Relaxed structures: Sc3Rh4Zn

In Sc3Rh4Zn, every Rh atom was replaced by Co, Ni, Ru or Ir. Each began in the structure of Sc3Rh4Zn, and the atoms and the lattice relaxed within its symmetry.

Sc3Ir4Zn (R-3m), relaxed in r2SCAN (VASP):
{"group": "R-3m", "cell": {"a": 4.48, "c": 21.897}, "sites": [["Ir", "6c", 0, 0, 0.1246], ["Ir", "6c", 0, 0, 0.3756], ["Sc", "3a", 0, 0, 0], ["Sc", "6c", 0, 0, 0.246], ["Zn", "3b", 0, 0, 0.5]]}

Sc3Co4Zn (R-3m), held on the lattice of Sc3Rh4Zn, relaxed in PBEsol (GPAW):
{"group": "R-3m", "cell": {"a": 4.436, "c": 21.687}, "sites": [["Co", "6c", 0, 0, 0.124], ["Co", "6c", 0, 0, 0.3774], ["Sc", "3a", 0, 0, 0], ["Sc", "6c", 0, 0, 0.2434], ["Zn", "3b", 0, 0, 0.5]]}
